Computed properties of AuAg7 (Pmm2)

The starting structure is that of Ag (P6_3/mmc), with 1/8 of the Ag replaced by Au in one ordered arrangement.

We optimised the atoms and lattice with plane-wave PBEsol in VASP, keeping the symmetry. For comparison we relaxed it with the machine-learned potential MACE-MPA-0.

Computing times, on virtual CPUs of a shared server
Method | k-points | One run
PBEsol (VASP) | 13×8×4 | 4.4 min on 1 CPU
MACE-MPA-0 | n/a | under 1 s on 1 CPU
One run is the wall time to compute the 8-atom cell from scratch, at fixed geometry with those k-points, plus any analysis of its bands, orbitals and charges, which differs between methods.

The density of states is a broadened average over interpolated bands, and can be 20% or more from the value at the Fermi level itself.

Formation energy (eV/atom): PBEsol gives −0.015, MACE-MPA-0 gives −0.016
Volume per atom (Å³): PBEsol gives 16.69, MACE-MPA-0 gives 18.00
Bulk modulus (GPa): MACE-MPA-0 gives 84
Density of states at E_F (states/eV per atom): PBEsol gives 0.26

It has no band gap in PBEsol, and the states at the Fermi level are mainly Ag d and Ag p. The force field EAM disagrees on the bulk modulus, giving 106 GPa.

At 0 K, MACE-MPA-0 finds no imaginary vibration in a supercell of 64 atoms.

{"space_group": "Pmm2 (No. 25)", "abc_angstrom": [2.846, 4.712, 9.956], "angles": [90, 90, 90], "sites": [["Ag", "1b", 0, 0.5, 0.8324], ["Ag", "1a", 0, 0, 0.6671], ["Ag", "1d", 0.5, 0.5, 0.5817], ["Ag", "1c", 0.5, 0, 0.4175], ["Ag", "1b", 0, 0.5, 0.3323], ["Ag", "1a", 0, 0, 0.168], ["Ag", "1d", 0.5, 0.5, 0.0834], ["Au", "1c", 0.5, 0, 0.9177]]}